Relaxed structures: Sc2In3Ga3N8

One point defect at a time was put into Sc2In3Ga3N8: In vacancy (site 1 of 3); In vacancy (site 3 of 3); Sc-on-In antisite (site 3 of 3). The perfect cell has 48 atoms. Its lattice was held, and the atoms relaxed.

Sc2In3Ga3N8 (P3m1), relaxed in HSE06:
{"group": "P3m1", "cell": {"a": 3.397, "c": 21.824}, "sites": [["Ga", "1a", 0, 0, 0.3757], ["Ga", "1a", 0, 0, 0.8742], ["Ga", "1b", "1/3", "2/3", 0.4905], ["In", "1a", 0, 0, 0.6163], ["In", "1b", "1/3", "2/3", 0.7508], ["In", "1b", "1/3", "2/3", 0.9999], ["N", "1a", 0, 0, 0.0362], ["N", "1a", 0, 0, 0.2873], ["N", "1a", 0, 0, 0.5163], ["N", "1a", 0, 0, 0.7855], ["N", "1b", "1/3", "2/3", 0.1633], ["N", "1b", "1/3", "2/3", 0.4011], ["N", "1b", "1/3", "2/3", 0.6519], ["N", "1b", "1/3", "2/3", 0.8999], ["Sc", "1a", 0, 0, 0.1322], ["Sc", "1b", "1/3", "2/3", 0.259]]}

Sc2In3Ga3N8 (P3m1), relaxed in r2SCAN+D3(BJ)-ATM:
{"group": "P3m1", "cell": {"a": 3.392, "c": 21.845}, "sites": [["Ga", "1a", 0, 0, 0.1257], ["Ga", "1a", 0, 0, 0.6244], ["Ga", "1b", "1/3", "2/3", 0.5099], ["In", "1a", 0, 0, 0.3843], ["In", "1b", "1/3", "2/3", 0.0002], ["In", "1b", "1/3", "2/3", 0.2494], ["N", "1a", 0, 0, 0.2141], ["N", "1a", 0, 0, 0.4843], ["N", "1a", 0, 0, 0.7124], ["N", "1a", 0, 0, 0.9634], ["N", "1b", "1/3", "2/3", 0.1002], ["N", "1b", "1/3", "2/3", 0.3481], ["N", "1b", "1/3", "2/3", 0.599], ["N", "1b", "1/3", "2/3", 0.8363], ["Sc", "1a", 0, 0, 0.8676], ["Sc", "1b", "1/3", "2/3", 0.7408]]}

A neutral In vacancy (site 1 of 3) in Sc2In3Ga3N8 (P3m1), 48-atom cell, spin-polarized, relaxed in HSE06:
{"group": "P31m", "cell": {"a": 5.884, "c": 21.824}, "sites": [["Ga", "1a", 0, 0, 0.5094], ["Ga", "2b", "1/3", "2/3", 0.5092], ["Ga", "3c", 0, 0.3341, 0.6235], ["Ga", "3c", 0, 0.3361, 0.1268], ["In", "1a", 0, 0, 0.2496], ["In", "2b", "1/3", "2/3", 0.0033], ["In", "2b", "1/3", "2/3", 0.2503], ["In", "3c", 0, 0.3329, 0.384], ["N", "1a", 0, 0, 0.1092], ["N", "1a", 0, 0, 0.3483], ["N", "1a", 0, 0, 0.5985], ["N", "1a", 0, 0, 0.8337], ["N", "2b", "1/3", "2/3", 0.1019], ["N", "2b", "1/3", "2/3", 0.3488], ["N", "2b", "1/3", "2/3", 0.5982], ["N", "2b", "1/3", "2/3", 0.8355], ["N", "3c", 0, 0.3331, 0.4836], ["N", "3c", 0, 0.3344, 0.2156], ["N", "3c", 0, 0.3344, 0.7116], ["N", "3c", 0, 0.3549, 0.9617], ["Sc", "1a", 0, 0, 0.7387], ["Sc", "2b", "1/3", "2/3", 0.7401], ["Sc", "3c", 0, 0.3302, 0.8661]]}

A neutral In vacancy (site 1 of 3) in Sc2In3Ga3N8 (P3m1), 48-atom cell, spin-polarized, relaxed in PBEsol:
{"group": "P31m", "cell": {"a": 5.875, "c": 21.829}, "sites": [["Ga", "1a", 0, 0, 0.5098], ["Ga", "2b", "1/3", "2/3", 0.5097], ["Ga", "3c", 0, 0.3338, 0.6243], ["Ga", "3c", 0, 0.3344, 0.1259], ["In", "1a", 0, 0, 0.2496], ["In", "2b", "1/3", "2/3", 0.0027], ["In", "2b", "1/3", "2/3", 0.2502], ["In", "3c", 0, 0.3329, 0.3845], ["N", "1a", 0, 0, 0.1088], ["N", "1a", 0, 0, 0.3482], ["N", "1a", 0, 0, 0.599], ["N", "1a", 0, 0, 0.834], ["N", "2b", "1/3", "2/3", 0.1016], ["N", "2b", "1/3", "2/3", 0.3486], ["N", "2b", "1/3", "2/3", 0.5988], ["N", "2b", "1/3", "2/3", 0.8351], ["N", "3c", 0, 0.3332, 0.4842], ["N", "3c", 0, 0.334, 0.7123], ["N", "3c", 0, 0.3344, 0.2149], ["N", "3c", 0, 0.3566, 0.9606], ["Sc", "1a", 0, 0, 0.7395], ["Sc", "2b", "1/3", "2/3", 0.7403], ["Sc", "3c", 0, 0.3312, 0.8658]]}

A neutral In vacancy (site 1 of 3) in Sc2In3Ga3N8 (P3m1), 48-atom cell, spin-polarized, relaxed in r2SCAN:
{"group": "P31m", "cell": {"a": 5.889, "c": 21.895}, "sites": [["Ga", "1a", 0, 0, 0.5097], ["Ga", "2b", "1/3", "2/3", 0.5095], ["Ga", "3c", 0, 0.334, 0.6237], ["Ga", "3c", 0, 0.3354, 0.1265], ["In", "1a", 0, 0, 0.2497], ["In", "2b", "1/3", "2/3", 0.0033], ["In", "2b", "1/3", "2/3", 0.2502], ["In", "3c", 0, 0.333, 0.3844], ["N", "1a", 0, 0, 0.1091], ["N", "1a", 0, 0, 0.3482], ["N", "1a", 0, 0, 0.5986], ["N", "1a", 0, 0, 0.8336], ["N", "2b", "1/3", "2/3", 0.102], ["N", "2b", "1/3", "2/3", 0.3486], ["N", "2b", "1/3", "2/3", 0.5983], ["N", "2b", "1/3", "2/3", 0.8353], ["N", "3c", 0, 0.3332, 0.484], ["N", "3c", 0, 0.3342, 0.215], ["N", "3c", 0, 0.3344, 0.7114], ["N", "3c", 0, 0.3539, 0.9615], ["Sc", "1a", 0, 0, 0.7387], ["Sc", "2b", "1/3", "2/3", 0.74], ["Sc", "3c", 0, 0.3304, 0.8662]]}

A neutral In vacancy (site 1 of 3) in Sc2In3Ga3N8 (P3m1), 48-atom cell, spin-polarized, relaxed in r2SCAN+D3(BJ)-ATM:
{"group": "P31m", "cell": {"a": 5.875, "c": 21.845}, "sites": [["Ga", "1a", 0, 0, 0.4902], ["Ga", "2b", "1/3", "2/3", 0.4905], ["Ga", "3c", 0, 0.664, 0.8738], ["Ga", "3c", 0, 0.6658, 0.3762], ["In", "1a", 0, 0, 0.7503], ["In", "2b", "1/3", "2/3", 0.75], ["In", "2b", "1/3", "2/3", 0.9971], ["In", "3c", 0, 0.6669, 0.6156], ["N", "1a", 0, 0, 0.1666], ["N", "1a", 0, 0, 0.4012], ["N", "1a", 0, 0, 0.6519], ["N", "1a", 0, 0, 0.8914], ["N", "2b", "1/3", "2/3", 0.1642], ["N", "2b", "1/3", "2/3", 0.4017], ["N", "2b", "1/3", "2/3", 0.6516], ["N", "2b", "1/3", "2/3", 0.8982], ["N", "3c", 0, 0.6505, 0.038], ["N", "3c", 0, 0.6652, 0.2885], ["N", "3c", 0, 0.666, 0.7853], ["N", "3c", 0, 0.6668, 0.516], ["Sc", "1a", 0, 0, 0.2614], ["Sc", "2b", "1/3", "2/3", 0.2596], ["Sc", "3c", 0, 0.6703, 0.1334]]}

A neutral In vacancy (site 3 of 3) in Sc2In3Ga3N8 (P3m1), 48-atom cell, spin-polarized, relaxed in HSE06:
{"group": "P31m", "cell": {"a": 5.884, "c": 21.824}, "sites": [["Ga", "1a", 0, 0, 0.5106], ["Ga", "2b", "1/3", "2/3", 0.5109], ["Ga", "3c", 0, 0.3322, 0.1226], ["Ga", "3c", 0, 0.3332, 0.6247], ["In", "1a", 0, 0, 0.9979], ["In", "2b", "1/3", "2/3", 0.2562], ["In", "2b", "1/3", "2/3", 0.9973], ["In", "3c", 0, 0.3249, 0.3856], ["N", "1a", 0, 0, 0.0992], ["N", "1a", 0, 0, 0.3498], ["N", "1a", 0, 0, 0.6004], ["N", "1a", 0, 0, 0.8361], ["N", "2b", "1/3", "2/3", 0.0974], ["N", "2b", "1/3", "2/3", 0.3517], ["N", "2b", "1/3", "2/3", 0.6007], ["N", "2b", "1/3", "2/3", 0.8362], ["N", "3c", 0, 0.3325, 0.9625], ["N", "3c", 0, 0.3333, 0.7134], ["N", "3c", 0, 0.3347, 0.4863], ["N", "3c", 0, 0.3647, 0.2108], ["Sc", "1a", 0, 0, 0.7401], ["Sc", "2b", "1/3", "2/3", 0.7401], ["Sc", "3c", 0, 0.3332, 0.8659]]}

A neutral In vacancy (site 3 of 3) in Sc2In3Ga3N8 (P3m1), 48-atom cell, spin-polarized, relaxed in PBEsol:
{"group": "P31m", "cell": {"a": 5.875, "c": 21.829}, "sites": [["Ga", "1a", 0, 0, 0.5094], ["Ga", "2b", "1/3", "2/3", 0.5108], ["Ga", "3c", 0, 0.3297, 0.1244], ["Ga", "3c", 0, 0.3326, 0.625], ["In", "1a", 0, 0, 0.9982], ["In", "2b", "1/3", "2/3", 0.2514], ["In", "2b", "1/3", "2/3", 0.9986], ["In", "3c", 0, 0.3373, 0.3848], ["N", "1a", 0, 0, 0.0981], ["N", "1a", 0, 0, 0.3592], ["N", "1a", 0, 0, 0.5994], ["N", "1a", 0, 0, 0.8362], ["N", "2b", "1/3", "2/3", 0.0985], ["N", "2b", "1/3", "2/3", 0.3487], ["N", "2b", "1/3", "2/3", 0.6004], ["N", "2b", "1/3", "2/3", 0.8358], ["N", "3c", 0, 0.3329, 0.7134], ["N", "3c", 0, 0.3337, 0.9619], ["N", "3c", 0, 0.3357, 0.4856], ["N", "3c", 0, 0.3475, 0.2118], ["Sc", "1a", 0, 0, 0.741], ["Sc", "2b", "1/3", "2/3", 0.7406], ["Sc", "3c", 0, 0.3336, 0.8663]]}

A neutral In vacancy (site 3 of 3) in Sc2In3Ga3N8 (P3m1), 48-atom cell, spin-polarized, relaxed in r2SCAN:
{"group": "P31m", "cell": {"a": 5.889, "c": 21.895}, "sites": [["Ga", "1a", 0, 0, 0.5102], ["Ga", "2b", "1/3", "2/3", 0.5108], ["Ga", "3c", 0, 0.3307, 0.1239], ["Ga", "3c", 0, 0.3331, 0.6245], ["In", "1a", 0, 0, 0.9984], ["In", "2b", "1/3", "2/3", 0.2544], ["In", "2b", "1/3", "2/3", 0.9985], ["In", "3c", 0, 0.3295, 0.3852], ["N", "1a", 0, 0, 0.0991], ["N", "1a", 0, 0, 0.3523], ["N", "1a", 0, 0, 0.5997], ["N", "1a", 0, 0, 0.836], ["N", "2b", "1/3", "2/3", 0.0985], ["N", "2b", "1/3", "2/3", 0.3506], ["N", "2b", "1/3", "2/3", 0.6001], ["N", "2b", "1/3", "2/3", 0.8359], ["N", "3c", 0, 0.3332, 0.7127], ["N", "3c", 0, 0.3332, 0.9624], ["N", "3c", 0, 0.3347, 0.4859], ["N", "3c", 0, 0.3563, 0.2114], ["Sc", "1a", 0, 0, 0.7402], ["Sc", "2b", "1/3", "2/3", 0.7401], ["Sc", "3c", 0, 0.3334, 0.8663]]}

A neutral In vacancy (site 3 of 3) in Sc2In3Ga3N8 (P3m1), 48-atom cell, spin-polarized, relaxed in r2SCAN+D3(BJ)-ATM:
{"group": "P31m", "cell": {"a": 5.875, "c": 21.845}, "sites": [["Ga", "1a", 0, 0, 0.4897], ["Ga", "2b", "1/3", "2/3", 0.4894], ["Ga", "3c", 0, 0.6668, 0.3756], ["Ga", "3c", 0, 0.6697, 0.876], ["In", "1a", 0, 0, 0.0016], ["In", "2b", "1/3", "2/3", 0.0014], ["In", "2b", "1/3", "2/3", 0.7455], ["In", "3c", 0, 0.6714, 0.6149], ["N", "1a", 0, 0, 0.164], ["N", "1a", 0, 0, 0.4002], ["N", "1a", 0, 0, 0.649], ["N", "1a", 0, 0, 0.9009], ["N", "2b", "1/3", "2/3", 0.1641], ["N", "2b", "1/3", "2/3", 0.3999], ["N", "2b", "1/3", "2/3", 0.6493], ["N", "2b", "1/3", "2/3", 0.9013], ["N", "3c", 0, 0.6454, 0.7884], ["N", "3c", 0, 0.6656, 0.5142], ["N", "3c", 0, 0.6667, 0.0375], ["N", "3c", 0, 0.6668, 0.2873], ["Sc", "1a", 0, 0, 0.2598], ["Sc", "2b", "1/3", "2/3", 0.2599], ["Sc", "3c", 0, 0.6666, 0.1337]]}

A neutral Sc-on-In antisite (site 3 of 3) in Sc2In3Ga3N8 (P3m1), 48-atom cell, relaxed in HSE06:
{"group": "P31m", "cell": {"a": 5.884, "c": 21.824}, "sites": [["Ga", "1a", 0, 0, 0.5092], ["Ga", "2b", "1/3", "2/3", 0.509], ["Ga", "3c", 0, 0.3334, 0.6241], ["Ga", "3c", 0, 0.3337, 0.1265], ["In", "1a", 0, 0, 0.0006], ["In", "2b", "1/3", "2/3", 0.0006], ["In", "2b", "1/3", "2/3", 0.2491], ["In", "3c", 0, 0.3312, 0.3831], ["N", "1a", 0, 0, 0.1006], ["N", "1a", 0, 0, 0.3453], ["N", "1a", 0, 0, 0.5987], ["N", "1a", 0, 0, 0.8368], ["N", "2b", "1/3", "2/3", 0.1007], ["N", "2b", "1/3", "2/3", 0.3481], ["N", "2b", "1/3", "2/3", 0.5985], ["N", "2b", "1/3", "2/3", 0.8369], ["N", "3c", 0, 0.3267, 0.2153], ["N", "3c", 0, 0.3329, 0.4832], ["N", "3c", 0, 0.3334, 0.9642], ["N", "3c", 0, 0.3334, 0.7126], ["Sc", "1a", 0, 0, 0.2484], ["Sc", "1a", 0, 0, 0.741], ["Sc", "2b", "1/3", "2/3", 0.741], ["Sc", "3c", 0, 0.3333, 0.8681]]}

A neutral Sc-on-In antisite (site 3 of 3) in Sc2In3Ga3N8 (P3m1), 48-atom cell, relaxed in PBEsol:
{"group": "P31m", "cell": {"a": 5.875, "c": 21.829}, "sites": [["Ga", "1a", 0, 0, 0.5097], ["Ga", "2b", "1/3", "2/3", 0.5095], ["Ga", "3c", 0, 0.3334, 0.6248], ["Ga", "3c", 0, 0.3336, 0.1261], ["In", "1a", 0, 0, 0.0001], ["In", "2b", "1/3", "2/3", 0.0002], ["In", "2b", "1/3", "2/3", 0.2492], ["In", "3c", 0, 0.3309, 0.3836], ["N", "1a", 0, 0, 0.1002], ["N", "1a", 0, 0, 0.3451], ["N", "1a", 0, 0, 0.5993], ["N", "1a", 0, 0, 0.8365], ["N", "2b", "1/3", "2/3", 0.1004], ["N", "2b", "1/3", "2/3", 0.348], ["N", "2b", "1/3", "2/3", 0.5991], ["N", "2b", "1/3", "2/3", 0.8366], ["N", "3c", 0, 0.3255, 0.2148], ["N", "3c", 0, 0.3329, 0.4839], ["N", "3c", 0, 0.3334, 0.7132], ["N", "3c", 0, 0.3335, 0.9631], ["Sc", "1a", 0, 0, 0.2487], ["Sc", "1a", 0, 0, 0.7412], ["Sc", "2b", "1/3", "2/3", 0.7413], ["Sc", "3c", 0, 0.3333, 0.8675]]}

A neutral Sc-on-In antisite (site 3 of 3) in Sc2In3Ga3N8 (P3m1), 48-atom cell, relaxed in r2SCAN:
{"group": "P31m", "cell": {"a": 5.889, "c": 21.895}, "sites": [["Ga", "1a", 0, 0, 0.5096], ["Ga", "2b", "1/3", "2/3", 0.5094], ["Ga", "3c", 0, 0.3334, 0.6242], ["Ga", "3c", 0, 0.3337, 0.1266], ["In", "1a", 0, 0, 0.0007], ["In", "2b", "1/3", "2/3", 0.0007], ["In", "2b", "1/3", "2/3", 0.2492], ["In", "3c", 0, 0.3309, 0.3835], ["N", "1a", 0, 0, 0.1008], ["N", "1a", 0, 0, 0.3451], ["N", "1a", 0, 0, 0.5988], ["N", "1a", 0, 0, 0.8365], ["N", "2b", "1/3", "2/3", 0.1009], ["N", "2b", "1/3", "2/3", 0.3481], ["N", "2b", "1/3", "2/3", 0.5986], ["N", "2b", "1/3", "2/3", 0.8365], ["N", "3c", 0, 0.3263, 0.215], ["N", "3c", 0, 0.3329, 0.4837], ["N", "3c", 0, 0.3334, 0.7122], ["N", "3c", 0, 0.3334, 0.9638], ["Sc", "1a", 0, 0, 0.2485], ["Sc", "1a", 0, 0, 0.7408], ["Sc", "2b", "1/3", "2/3", 0.7409], ["Sc", "3c", 0, 0.3333, 0.8679]]}

A neutral Sc-on-In antisite (site 3 of 3) in Sc2In3Ga3N8 (P3m1), 48-atom cell, relaxed in r2SCAN+D3(BJ)-ATM:
{"group": "P31m", "cell": {"a": 5.875, "c": 21.845}, "sites": [["Ga", "1a", 0, 0, 0.4904], ["Ga", "2b", "1/3", "2/3", 0.4906], ["Ga", "3c", 0, 0.6663, 0.8735], ["Ga", "3c", 0, 0.6666, 0.3759], ["In", "1a", 0, 0, 0.9993], ["In", "2b", "1/3", "2/3", 0.7508], ["In", "2b", "1/3", "2/3", 0.9993], ["In", "3c", 0, 0.6691, 0.6164], ["N", "1a", 0, 0, 0.1635], ["N", "1a", 0, 0, 0.4012], ["N", "1a", 0, 0, 0.6549], ["N", "1a", 0, 0, 0.8992], ["N", "2b", "1/3", "2/3", 0.1635], ["N", "2b", "1/3", "2/3", 0.4014], ["N", "2b", "1/3", "2/3", 0.6519], ["N", "2b", "1/3", "2/3", 0.8991], ["N", "3c", 0, 0.6666, 0.0362], ["N", "3c", 0, 0.6666, 0.2878], ["N", "3c", 0, 0.6671, 0.5162], ["N", "3c", 0, 0.6736, 0.7851], ["Sc", "1a", 0, 0, 0.2592], ["Sc", "1a", 0, 0, 0.7516], ["Sc", "2b", "1/3", "2/3", 0.2592], ["Sc", "3c", 0, 0.6667, 0.1321]]}
